Relaxed structures: BaPt5

Biaxial strain was applied to BaPt5 in the (11-20) plane. Positive strain is tensile. The atoms and the rest of the lattice relaxed, so that the only stress is the imposed one.

BaPt5 (P6/mmm), relaxed in PBEsol (VASP):
{"group": "P6/mmm", "cell": {"a": 5.532, "c": 4.297}, "sites": [["Ba", "1a", 0, 0, 0], ["Pt", "2c", "1/3", "2/3", 0], ["Pt", "3g", 0, 0.5, 0.5]]}

BaPt5 (P6/mmm), -0.5% biaxial strain in the (11-20) plane, relaxed in PBEsol (VASP):
{"group": "Cmmm", "cell": {"a": 5.562, "b": 9.534, "c": 4.275}, "sites": [["Ba", "2a", 0, 0, 0], ["Pt", "2c", 0, 0.5, 0.5], ["Pt", "4f", 0.25, 0.25, 0.5], ["Pt", "4i", 0, 0.3334, 0]]}

BaPt5 (P6/mmm), +0.5% biaxial strain in the (11-20) plane, relaxed in PBEsol (VASP):
{"group": "Cmmm", "cell": {"a": 5.504, "b": 9.63, "c": 4.318}, "sites": [["Ba", "2a", 0, 0, 0], ["Pt", "2c", 0, 0.5, 0.5], ["Pt", "4f", 0.25, 0.25, 0.5], ["Pt", "4i", 0, 0.3332, 0]]}

BaPt5 (P6/mmm), +1% biaxial strain in the (11-20) plane, relaxed in PBEsol (VASP):
{"group": "Cmmm", "cell": {"a": 5.477, "b": 9.678, "c": 4.34}, "sites": [["Ba", "2a", 0, 0, 0], ["Pt", "2c", 0, 0.5, 0.5], ["Pt", "4f", 0.25, 0.25, 0.5], ["Pt", "4i", 0, 0.333, 0]]}

BaPt5 (P6/mmm), +1% biaxial strain in the (11-20) plane, other dimensions held, relaxed in PBEsol (VASP):
{"group": "Cmmm", "cell": {"a": 5.532, "b": 9.678, "c": 4.34}, "sites": [["Ba", "2a", 0, 0, 0], ["Pt", "2c", 0, 0.5, 0.5], ["Pt", "4f", 0.25, 0.25, 0.5], ["Pt", "4i", 0, 0.3332, 0]]}
